Computed properties of CaAgGa4 (C2/m)

The starting structure is a calculated one from the Alexandria database (agm005902698).

We optimised the atoms and lattice with plane-wave r2SCAN in our DFT code, keeping the symmetry. For comparison we relaxed it with PBEsol (our DFT code) and the machine-learned potential PET-OMAD-S.

Computing times, on virtual CPUs of a shared AMD EPYC server
Method | k-points | One run
r2SCAN (our DFT code) | 7×7×4 | 2.1 min on 1 CPU
r2SCAN (VASP) | 7×7×4 | not given
PBEsol (our DFT code) | 7×7×4 | 75 s on 1 CPU
r2SCAN+SOC (our DFT code) | 7×7×4 | 1.9 min on 4 CPUs
TM (VASP) | 7×7×4 | not given
HSE06 (our DFT code) | 7×7×4 | 72 s on 8 CPUs
PET-OMAD-S | n/a | under 1 s on 1 CPU
One run is the wall time to compute the 12-atom cell from scratch, at fixed geometry with those k-points, plus any analysis of its bands, orbitals and charges, which differs between methods.

The density of states is a broadened average over interpolated bands, and can be 20% or more from the value at the Fermi level itself.

Formation energy (eV/atom): r2SCAN gives −0.261, PBEsol gives −0.278, PET-OMAD-S gives −0.280
Volume per atom (Å³): r2SCAN gives 19.72, PBEsol gives 19.25, PET-OMAD-S gives 19.23
Bulk modulus (GPa): PBEsol gives 63, PET-OMAD-S gives 60
Density of states within 0.4 eV of E_F (states/eV per atom): r2SCAN gives 0.32, PBEsol gives 0.37
Shear modulus (GPa): PBEsol gives 16, PET-OMAD-S gives 12

It has no band gap in r2SCAN. It has none in HSE06 either.

At 0 K, PBEsol finds no imaginary vibration at the zone centre, though PET-OMAD-S finds a vibration that is very soft or unstable.

The crystal is monoclinic (C2/m). Its primitive cell in fractional coordinates:
a, b, c = 5.751, 5.751, 8.13 Å; α, β, γ = 102.27°, 102.27°, 65.45°
Ca 0.2064 0.2064 0.8094
Ca 0.7936 0.7936 0.1906
Ga 0.7134 0.2866 0
Ga 0.2866 0.7134 0
Ga 0.1625 0.1625 0.1725
Ga 0.8375 0.8375 0.8275
Ga 0.8988 0.3315 0.4381
Ga 0.1012 0.6685 0.5619
Ga 0.6685 0.1012 0.5619
Ga 0.3315 0.8988 0.4381
Ag 0.4376 0.4376 0.2588
Ag 0.5624 0.5624 0.7412